Computed properties of Nb4W2Mo3 (P-3m1)

The starting structure is a calculated one from the Alexandria database (agm005638609).

Method
We optimised the atoms and lattice with plane-wave r2SCAN in our DFT code, keeping the symmetry. For comparison we relaxed it with PBEsol (our DFT code) and the machine-learned potential MACE-MPA-0.

Computing times, on virtual CPUs of a shared AMD EPYC server
Method | k-points | One run
r2SCAN (our DFT code) | 8×8×4 | 38 s on 1 CPU
r2SCAN (VASP) | 8×8×4 | not given
PBEsol (our DFT code) | 8×8×4 | 24 s on 1 CPU
r2SCAN+SOC (our DFT code) | 8×8×4 | 53 s on 2 CPUs
HSE06 (our DFT code) | 8×8×4 | 80 s on 6 CPUs
HISS (our DFT code) | 8×8×4 | 64 s on 6 CPUs
MACE-MPA-0 | n/a | under 1 s on 1 CPU
One run is the wall time to compute the 9-atom cell from scratch, at fixed geometry with those k-points, plus any analysis of its bands, orbitals and charges, which differs between methods.

The density of states is a broadened average over interpolated bands, and can be 20% or more from the value at the Fermi level itself.

Structure
The crystal is trigonal, P-3m1 (No. 164), with a = 4.544 Å, c = 8.374 Å. Its sites are Nb 2c (0, 0, 0.330), 2d (2/3, 1/3, 0.110); Mo 1a (0, 0, 0), 2d (2/3, 1/3, 0.450); W 2d (1/3, 2/3, 0.228).

Properties
Property | r2SCAN | PBEsol | MACE-MPA-0
Formation energy (eV/atom) | −0.094 | −0.095 | −0.084
Volume per atom (Å³) | 16.64 | 16.29 | 16.82
Bulk modulus (GPa) | n/a | 244 | 272
Density of states at E_F (states/eV per atom) | 0.51 | 0.51 | n/a
Shear modulus (GPa) | n/a | 98 | 87
Debye temperature from elasticity (K) | n/a | 382 | 364
Highest phonon at Γ (cm⁻¹) | n/a | 248 | 230

It has no band gap in r2SCAN. It has none in HSE06 or HISS either.

Stability
At 0 K, PBEsol finds no imaginary vibration at the zone centre.